Relaxed structures: ScGaN2

Hydrostatic pressure was applied to ScGaN2. The atoms and the lattice relaxed at each pressure.

ScGaN2 (P4/mmm), at 3 GPa, relaxed in PBE (ABINIT):
{"group": "P4/mmm", "cell": {"a": 3.102, "c": 4.42}, "sites": [["Ga", "1d", 0.5, 0.5, 0.5], ["N", "1b", 0, 0, 0.5], ["N", "1c", 0.5, 0.5, 0], ["Sc", "1a", 0, 0, 0]]}

ScGaN2 (P4/mmm), at 6 GPa, relaxed in PBE (ABINIT):
{"group": "P4/mmm", "cell": {"a": 3.088, "c": 4.396}, "sites": [["Ga", "1d", 0.5, 0.5, 0.5], ["N", "1b", 0, 0, 0.5], ["N", "1c", 0.5, 0.5, 0], ["Sc", "1a", 0, 0, 0]]}

ScGaN2 (P4/mmm), at 12 GPa, relaxed in PBE (ABINIT):
{"group": "P4/mmm", "cell": {"a": 3.062, "c": 4.353}, "sites": [["Ga", "1d", 0.5, 0.5, 0.5], ["N", "1b", 0, 0, 0.5], ["N", "1c", 0.5, 0.5, 0], ["Sc", "1a", 0, 0, 0]]}
